Os4SiGe3 (R3)

Os4SiGe3 was derived from RuGe (P213) by replacing Ru by Os, then replacing 25% of the Ge by Si in an ordered pattern.

HSE06: hybrid DFT (VASP), gave the structure
G0W0@PBEsol: many-body GW (VASP), at the HSE06 geometry
r2SCAN: meta-GGA DFT (VASP), relaxed for itself
SevenNet-0: machine-learned potential, relaxed for itself

Computing times, on virtual CPUs of a shared Intel Xeon server
Method | k-points | One run
HSE06 (VASP) | 3×3×3 | 5.1 min on 6 CPUs
r2SCAN (VASP) | 5×5×5 | 2.4 min on 1 CPU
HSEsol (VASP) | 3×3×3 | 4.4 min on 4 CPUs
G0W0@PBEsol (VASP) | 4×4×4 | 21 min on 16 CPUs
evGW0@PBEsol (VASP) | 3×3×3 | 13 min on 16 CPUs
G0W0+BSE (VASP) | 6×6×6 | 16 min on 16 CPUs
SevenNet-0 | n/a | under 1 s on 1 CPU
One run is the wall time to compute the 8-atom cell from scratch, at fixed geometry with those k-points, plus any analysis of its bands, orbitals and charges, which differs between methods. Semilocal runs correct the energies, forces and stresses of HSE06 (VASP) for a coarse k-mesh, and a single run's time leaves them out. The time of a method with +BSE in its name includes its semilocal bands and screening, but not the run whose gap it borrows.

The G0W0@PBEsol k-mesh misses a band edge, which was reached by a step of 0.15 eV along the r2SCAN bands. Spin-orbit coupling is left out of the properties listed below, though the crystal holds Os. Optical values are for the mean permittivity over polarisations, from direct transitions, broadened by 0.1 eV or more, and lack excitons, local fields and phonons. They have a k-mesh of their own (10×10×10), which can leave them a few per cent off. For G0W0@PBEsol they come from the transitions of r2SCAN, all moved by the difference between the direct gaps, which can jump by a few tenths of an eV where that gap changes its k-point or its bands. For HSE06 they come from its own bands, often on a coarser mesh. The onset of absorption is not the band gap. In tests on known crystals, it was typically 23% too low in PBEsol and 8% too low in r2SCAN, but 9% too high with the hybrid HSE06. In tests on known crystals, the index and extinction at 193 nm were typically 0.1 off, and at times 0.6. A method whose gap is too narrow can find absorption in a crystal that is really transparent at that wavelength. The HSE06 k-mesh is coarse, which can put its gap about 0.05 eV off.

The crystal is trigonal, R3 (No. 146, hexagonal axes), with a = 6.899 Å, c = 8.323 Å. Its sites are Si 3a (0, 0, 0.667); Ge 9b (0.2245, 0.2774, 0.113); Os 3a (0, 0, 0.380), 9b (0.4180, 0.0862, 0.205).

Property | HSE06 | G0W0@PBEsol | r2SCAN | SevenNet-0
Band gap (eV) | 0.99 | 0.68 | 0.45 | n/a
Formation energy (eV/atom) | −0.155 | n/a | −0.012 | −0.121
Volume per atom (Å³) | 14.30 | n/a | 14.47 | 14.54
Onset of strong absorption (10 per μm), in eV | 1.83 | 1.25 | 1.11 | n/a
Reflectance at 589 nm (%) | 42.6 | 48.9 | 47.2 | n/a
Refractive index at 589 nm | 4.67 | 4.94 | 4.71 | n/a
Extinction coefficient at 193 nm | 1.87 | 2.42 | 2.70 | n/a

In HSE06 the gap is indirect. The self-consistent evGW0@PBEsol in the program VASP gives a band gap of 0.72 eV. TM in the program VASP has no result, as its relaxation didn't settle in 14 steps.

At 0 K, PBEsol in the program VASP finds no imaginary vibration at the zone centre. Its HSE06 energy of mixing from OsGe and OsSi in the P213 structure is +9 meV/atom.